Relaxed structures: MoB

Biaxial strain was applied to MoB in the (001) plane. Positive strain is tensile. The atoms and the rest of the lattice relaxed, so that the only stress is the imposed one.

MoB (Cmcm), relaxed in rev-vdW-DF2 (VASP):
{"group": "Cmcm", "cell": {"a": 3.153, "b": 8.511, "c": 3.08}, "sites": [["B", "4c", 0, 0.4404, 0.25], ["Mo", "4c", 0, 0.1449, 0.25]]}

MoB (Cmcm), -1.6% biaxial strain in the (001) plane, relaxed in r2SCAN (our DFT code):
{"group": "Cmcm", "cell": {"a": 3.096, "b": 8.361, "c": 3.119}, "sites": [["B", "4c", 0, 0.4397, 0.75], ["Mo", "4c", 0, 0.1448, 0.75]]}

MoB (Cmcm), -1.6% biaxial strain in the (001) plane, relaxed in PBEsol (our DFT code):
{"group": "Cmcm", "cell": {"a": 3.082, "b": 8.324, "c": 3.106}, "sites": [["B", "4c", 0, 0.4395, 0.75], ["Mo", "4c", 0, 0.1451, 0.75]]}

MoB (Cmcm), -1.6% biaxial strain in the (001) plane, relaxed in rev-vdW-DF2 (VASP):
{"group": "Cmcm", "cell": {"a": 3.103, "b": 8.375, "c": 3.117}, "sites": [["B", "4c", 0, 0.4398, 0.75], ["Mo", "4c", 0, 0.1453, 0.75]]}

MoB (Cmcm), -1.6% biaxial strain in the (001) plane, relaxed in HSE06 (our DFT code):
{"group": "Cmcm", "cell": {"a": 3.079, "b": 8.303, "c": 3.107}, "sites": [["B", "4c", 0, 0.4392, 0.75], ["Mo", "4c", 0, 0.1449, 0.75]]}

MoB (Cmcm), -0.8% biaxial strain in the (001) plane, relaxed in r2SCAN (our DFT code):
{"group": "Cmcm", "cell": {"a": 3.121, "b": 8.429, "c": 3.1}, "sites": [["B", "4c", 0, 0.44, 0.25], ["Mo", "4c", 0, 0.1446, 0.25]]}

MoB (Cmcm), -0.8% biaxial strain in the (001) plane, relaxed in PBEsol (our DFT code):
{"group": "Cmcm", "cell": {"a": 3.107, "b": 8.392, "c": 3.087}, "sites": [["B", "4c", 0, 0.4397, 0.75], ["Mo", "4c", 0, 0.1449, 0.75]]}

MoB (Cmcm), -0.8% biaxial strain in the (001) plane, relaxed in rev-vdW-DF2 (VASP):
{"group": "Cmcm", "cell": {"a": 3.128, "b": 8.443, "c": 3.098}, "sites": [["B", "4c", 0, 0.4401, 0.25], ["Mo", "4c", 0, 0.1451, 0.25]]}

MoB (Cmcm), -0.8% biaxial strain in the (001) plane, relaxed in HSE06 (our DFT code):
{"group": "Cmcm", "cell": {"a": 3.104, "b": 8.37, "c": 3.09}, "sites": [["B", "4c", 0, 0.4394, 0.25], ["Mo", "4c", 0, 0.1447, 0.25]]}

MoB (Cmcm), +0.8% biaxial strain in the (001) plane, relaxed in r2SCAN (our DFT code):
{"group": "Cmcm", "cell": {"a": 3.171, "b": 8.565, "c": 3.066}, "sites": [["B", "4c", 0, 0.4405, 0.25], ["Mo", "4c", 0, 0.1442, 0.25]]}

MoB (Cmcm), +0.8% biaxial strain in the (001) plane, relaxed in PBEsol (our DFT code):
{"group": "Cmcm", "cell": {"a": 3.157, "b": 8.527, "c": 3.052}, "sites": [["B", "4c", 0, 0.4401, 0.25], ["Mo", "4c", 0, 0.1444, 0.25]]}

MoB (Cmcm), +0.8% biaxial strain in the (001) plane, relaxed in rev-vdW-DF2 (VASP):
{"group": "Cmcm", "cell": {"a": 3.178, "b": 8.579, "c": 3.062}, "sites": [["B", "4c", 0, 0.4406, 0.25], ["Mo", "4c", 0, 0.1447, 0.25]]}

MoB (Cmcm), +0.8% biaxial strain in the (001) plane, relaxed in HSE06 (our DFT code):
{"group": "Cmcm", "cell": {"a": 3.154, "b": 8.505, "c": 3.059}, "sites": [["B", "4c", 0, 0.4399, 0.25], ["Mo", "4c", 0, 0.1443, 0.25]]}

MoB (Cmcm), +1.6% biaxial strain in the (001) plane, relaxed in r2SCAN (our DFT code):
{"group": "Cmcm", "cell": {"a": 3.196, "b": 8.633, "c": 3.05}, "sites": [["B", "4c", 0, 0.4407, 0.25], ["Mo", "4c", 0, 0.1438, 0.25]]}

MoB (Cmcm), +1.6% biaxial strain in the (001) plane, relaxed in PBEsol (our DFT code):
{"group": "Cmcm", "cell": {"a": 3.182, "b": 8.595, "c": 3.035}, "sites": [["B", "4c", 0, 0.4403, 0.75], ["Mo", "4c", 0, 0.144, 0.75]]}

MoB (Cmcm), +1.6% biaxial strain in the (001) plane, relaxed in rev-vdW-DF2 (VASP):
{"group": "Cmcm", "cell": {"a": 3.203, "b": 8.647, "c": 3.046}, "sites": [["B", "4c", 0, 0.4408, 0.25], ["Mo", "4c", 0, 0.1444, 0.25]]}

MoB (Cmcm), +1.6% biaxial strain in the (001) plane, relaxed in HSE06 (our DFT code):
{"group": "Cmcm", "cell": {"a": 3.179, "b": 8.573, "c": 3.043}, "sites": [["B", "4c", 0, 0.4402, 0.75], ["Mo", "4c", 0, 0.1442, 0.75]]}

MoB (Cmcm), +1.6% biaxial strain in the (001) plane, other dimensions held, relaxed in r2SCAN (our DFT code):
{"group": "Cmcm", "cell": {"a": 3.196, "b": 8.633, "c": 3.083}, "sites": [["B", "4c", 0, 0.4407, 0.25], ["Mo", "4c", 0, 0.1437, 0.25]]}

MoB (Cmcm), +1.6% biaxial strain in the (001) plane, other dimensions held, relaxed in PBEsol (our DFT code):
{"group": "Cmcm", "cell": {"a": 3.182, "b": 8.595, "c": 3.069}, "sites": [["B", "4c", 0, 0.4404, 0.75], ["Mo", "4c", 0, 0.144, 0.75]]}

MoB (Cmcm), +1.6% biaxial strain in the (001) plane, other dimensions held, relaxed in rev-vdW-DF2 (VASP):
{"group": "Cmcm", "cell": {"a": 3.203, "b": 8.647, "c": 3.08}, "sites": [["B", "4c", 0, 0.4408, 0.25], ["Mo", "4c", 0, 0.1443, 0.25]]}

MoB (Cmcm), +1.6% biaxial strain in the (001) plane, other dimensions held, relaxed in HSE06 (our DFT code):
{"group": "Cmcm", "cell": {"a": 3.179, "b": 8.573, "c": 3.075}, "sites": [["B", "4c", 0, 0.4401, 0.75], ["Mo", "4c", 0, 0.1439, 0.75]]}
